Relaxed structures: HfAuIn

Films of HfAuIn with (11-20) faces were cut to different thicknesses. Each has the bulk's composition, and bare surfaces. The in-plane lattice was held at the bulk's, and all atoms relaxed.

HfAuIn (P-6m2), relaxed in PBEsol:
{"group": "P-6m2", "cell": {"a": 4.661, "c": 3.109}, "sites": [["Au", "1d", "1/3", "2/3", 0.5], ["Hf", "1a", 0, 0, 0], ["In", "1f", "2/3", "1/3", 0.5]]}

HfAuIn (P-6m2), relaxed in r2SCAN+rVV10:
{"group": "P-6m2", "cell": {"a": 4.666, "c": 3.131}, "sites": [["Au", "1d", "1/3", "2/3", 0.5], ["Hf", "1a", 0, 0, 0], ["In", "1f", "2/3", "1/3", 0.5]]}

The (11-20) surface of HfAuIn (P-6m2), 4.7 Å film, relaxed in r2SCAN:
6
Lattice="3.1495 0 0 0 8.1125 0 0 0 15.3303" pbc="T T F"
In 1.575 6.577 6.021
Au 1.575 1.585 6.549
Hf 0 4.006 7.003
Hf 0 8.062 8.327
Au 1.575 5.641 8.782
In 1.575 2.521 9.309

The (11-20) surface of HfAuIn (P-6m2), 4.7 Å film, relaxed in PBEsol:
6
Lattice="3.1092 0 0 0 8.0722 0 0 0 15.3303" pbc="T T F"
In 1.555 6.564 6.032
Au 1.555 1.561 6.558
Hf 0 3.983 6.994
Hf 0 8.019 8.337
Au 1.555 5.598 8.772
In 1.555 2.528 9.298

The (11-20) surface of HfAuIn (P-6m2), 4.7 Å film, relaxed in r2SCAN+rVV10:
6
Lattice="3.1306 0 0 0 8.0815 0 0 0 15.3303" pbc="T T F"
In 1.565 6.566 6.028
Au 1.565 1.567 6.553
Hf 0 3.989 6.988
Hf 0 8.03 8.342
Au 1.565 5.608 8.777
In 1.565 2.525 9.302

The (11-20) surface of HfAuIn (P-6m2), 7.0 Å film, relaxed in r2SCAN:
9
Lattice="3.1495 0 0 0 8.1125 0 0 0 17.6605" pbc="T T F"
In 1.575 6.687 6.16
Au 1.575 1.343 6.544
Hf 0 4.052 6.659
In 1.575 2.748 8.83
Au 1.575 5.58 8.83
Hf 0 8.071 8.83
Hf 0 4.052 11.002
Au 1.575 1.343 11.117
In 1.575 6.687 11.5

The (11-20) surface of HfAuIn (P-6m2), 7.0 Å film, relaxed in PBEsol:
9
Lattice="3.1092 0 0 0 8.0722 0 0 0 17.6605" pbc="T T F"
In 1.555 6.649 6.181
Au 1.555 1.334 6.563
Hf 0 4.011 6.659
In 1.555 2.756 8.83
Au 1.555 5.563 8.83
Hf 0 8.055 8.83
Hf 0 4.011 11.002
Au 1.555 1.334 11.098
In 1.555 6.649 11.48

The (11-20) surface of HfAuIn (P-6m2), 7.0 Å film, relaxed in r2SCAN+rVV10:
9
Lattice="3.1306 0 0 0 8.0815 0 0 0 17.6605" pbc="T T F"
In 1.565 6.665 6.174
Au 1.565 1.345 6.543
Hf 0 4.028 6.657
In 1.565 2.734 8.83
Au 1.565 5.553 8.83
Hf 0 8.044 8.83
Hf 0 4.028 11.003
Au 1.565 1.345 11.118
In 1.565 6.665 11.487

The (11-20) surface of HfAuIn (P-6m2), 9.3 Å film, relaxed in r2SCAN:
12
Lattice="3.1495 0 0 0 8.1125 0 0 0 19.9908" pbc="T T F"
In 1.575 6.617 5.986
Au 1.575 1.484 6.445
Hf 0 3.937 6.651
Hf 0 0.033 8.427
Au 1.575 5.465 8.585
In 1.575 2.745 9.082
In 1.575 6.801 10.909
Au 1.575 1.409 11.406
Hf 0 4.09 11.564
Hf 0 7.994 13.34
Au 1.575 5.54 13.546
In 1.575 2.561 14.005

The (11-20) surface of HfAuIn (P-6m2), 9.3 Å film, relaxed in PBEsol:
12
Lattice="3.1092 0 0 0 8.0722 0 0 0 19.9908" pbc="T T F"
In 1.555 6.597 6.035
Au 1.555 1.451 6.483
Hf 0 3.915 6.669
Hf 0 0.032 8.478
Au 1.555 5.446 8.618
In 1.555 2.739 9.063
In 1.555 6.775 10.928
Au 1.555 1.41 11.373
Hf 0 4.068 11.513
Hf 0 7.951 13.322
Au 1.555 5.487 13.507
In 1.555 2.561 13.956

The (11-20) surface of HfAuIn (P-6m2), 9.3 Å film, relaxed in r2SCAN+rVV10:
12
Lattice="3.1306 0 0 0 8.0815 0 0 0 19.9908" pbc="T T F"
In 1.565 6.606 6.019
Au 1.565 1.467 6.473
Hf 0 3.927 6.655
Hf 0 0.029 8.471
Au 1.565 5.442 8.607
In 1.565 2.732 9.068
In 1.565 6.773 10.922
Au 1.565 1.401 11.384
Hf 0 4.07 11.519
Hf 0 7.968 13.336
Au 1.565 5.508 13.517
In 1.565 2.566 13.972

The (11-20) surface of HfAuIn (P-6m2), 11.7 Å film, relaxed in r2SCAN:
15
Lattice="3.1495 0 0 0 8.1125 0 0 0 22.3211" pbc="T T F"
In 1.575 6.659 6.084
Au 1.575 1.41 6.527
Hf 0 3.991 6.666
Hf 0 8.098 8.624
Au 1.575 5.51 8.721
In 1.575 2.729 8.944
Au 1.575 1.272 11.161
Hf 0 4.13 11.161
In 1.575 6.759 11.161
In 1.575 2.729 13.377
Au 1.575 5.51 13.6
Hf 0 8.098 13.697
Hf 0 3.991 15.655
Au 1.575 1.41 15.794
In 1.575 6.659 16.237

The (11-20) surface of HfAuIn (P-6m2), 11.7 Å film, relaxed in PBEsol:
15
Lattice="3.1092 0 0 0 8.0722 0 0 0 22.3211" pbc="T T F"
In 1.555 6.625 6.117
Au 1.555 1.395 6.548
Hf 0 3.962 6.686
Hf 0 8.066 8.642
Au 1.555 5.485 8.742
In 1.555 2.721 8.95
Au 1.555 1.273 11.161
Hf 0 4.105 11.161
In 1.555 6.728 11.161
In 1.555 2.721 13.371
Au 1.555 5.485 13.579
Hf 0 8.066 13.679
Hf 0 3.962 15.635
Au 1.555 1.395 15.773
In 1.555 6.625 16.204

The (11-20) surface of HfAuIn (P-6m2), 11.7 Å film, relaxed in r2SCAN+rVV10:
15
Lattice="3.1306 0 0 0 8.0815 0 0 0 22.3211" pbc="T T F"
In 1.565 6.638 6.107
Au 1.565 1.402 6.54
Hf 0 3.974 6.675
Hf 0 8.068 8.644
Au 1.565 5.486 8.734
In 1.565 2.719 8.947
Au 1.565 1.273 11.161
Hf 0 4.112 11.161
In 1.565 6.734 11.161
In 1.565 2.719 13.374
Au 1.565 5.486 13.588
Hf 0 8.068 13.677
Hf 0 3.974 15.647
Au 1.565 1.402 15.781
In 1.565 6.638 16.214
